Magnetic moments of Ca3BiNiO6 (C2/c)

The starting structure is that of LiSr3BiO6 (Cc), with Li replaced by Ni, and Sr replaced by Ca.

VASP relaxed the atoms and the lattice in PBE+U, with PBE PAW potentials (O, Ca_pv, Ni_pv, Bi), a 520 eV cutoff, Gaussian smearing of 0.05 eV, U = 6.2 eV on Ni d and 3×3×4 k-points along the computed cell's own vectors. r2SCAN was run once at that geometry, with no U, from the same starting spins. The spins are collinear and spin–orbit coupling is left out, so no moment has an orbital part. An atom's moment is the part within a sphere round it, so the atoms' moments needn't add up to the cell's. In a test, such moments on V to Ni lay typically 0.2 to 0.4 μB from measured ordered moments. In a test, a search of spin orders like the one below ended with antiparallel spins for three in four known antiferromagnets, and with parallel ones for seven in eight ferromagnets.

Computing times, on virtual CPUs of a shared server
Method | k-points | Work | Runs | Total CPU time
PBE+U (VASP) | 3×3×4 | 1 cell of 22 atoms, relaxed | 8 | 3.2 h
r2SCAN (VASP) | 3×3×4 | 1 cell of 22 atoms, fixed geometry | 1 | 41 min
A total includes any relaxation, mostly from another method's geometry, and further runs for band edges, spin states, other properties or references, whose cells and meshes can differ.

A machine-learned potential finds that the relaxed structure, once disturbed, distorts and gains about 35 meV per atom or more. The atoms moved far, or the cell changed much in shape, as it relaxed. So its bonds may not be those of the starting structure. The PBE+U formation energy is against the pure elements, each relaxed by the same method but with no U on Ni. It includes the fitted corrections of Wang et al. (2021) that the Materials Project uses: −0.687 eV for each O and −2.541 eV for each Ni. In a test on known compounds, such values lay typically 0.05 eV per atom from measured enthalpies, and over 0.18 in one case of ten. It doesn't show whether the crystal is stable against other compounds.

The crystal is monoclinic (C2/c). Its 22-atom cell in extended XYZ format, in Å:
22
Lattice="4.9867 -4.8388 -0.0796 4.9867 4.8388 -0.0796 -0.5371 0 6.7137" pbc="T T T"
O 5.478 -3.67 3.632
O 6.617 -2.395 1.169
O 6.158 -0.553 3.539
O 5.746 3.67 0.275
O 6.427 0.553 0.183
O 6.348 2.395 4.525
O 3.933 3.67 2.954
O 2.794 2.395 5.418
O 3.252 0.553 3.047
O 3.664 -3.67 6.311
O 2.984 -0.553 6.404
O 3.062 -2.395 2.061
Ca 8.057 0.922 3.779
Ca 1.085 0.922 6.164
Ca 4.839 -0.362 1.615
Ca 8.326 -0.922 0.422
Ca 4.571 0.362 4.972
Ca 1.353 -0.922 2.807
Ni 4.839 -3.253 1.615
Ni 4.571 3.253 4.972
Bi 7.199 -2.419 3.253
Bi 7.467 2.419 -0.103

Spin moments in μB, in the same order of atoms:
PBE+U: 0.01 0.01 −0.01 0.01 −0.01 0.01 0.01 0.01 −0.01 0.01 −0.01 0.01 0.00 0.00 0.00 0.00 0.00 0.00 0.99 0.99 −0.01 −0.01
r2SCAN: 0.03 0.02 −0.02 0.03 −0.02 0.02 0.03 0.02 −0.02 0.03 −0.02 0.02 0.00 0.00 −0.01 0.00 −0.01 0.00 1.02 1.02 −0.02 −0.02

Property | Method and value
Net spin moment of the 22-atom cell | PBE+U gives 2.00 μB, r2SCAN gives 2.05 μB
Formation energy | PBE+U gives −2.303 eV/atom
Volume | PBE+U gives 14.71 Å³ per atom

In PBE+U the state given has parallel spins, and a gap at the computed k-points. Its spins started with sizes of 3 μB on Ni. The crystal was first relaxed from a start with parallel spins, and one other pattern of signs was then tried at that geometry. The first state is the one given. The other had antiparallel spins that cancel, and lay within 1 meV per atom of Ni of it, above or below. So small a difference leaves the true order open. The relaxation kept the symmetry of the atoms and their starting spins. Any distortions of under 0.02 Å were then averaged out. The crystal started in the space group Cc and ended in C2/c.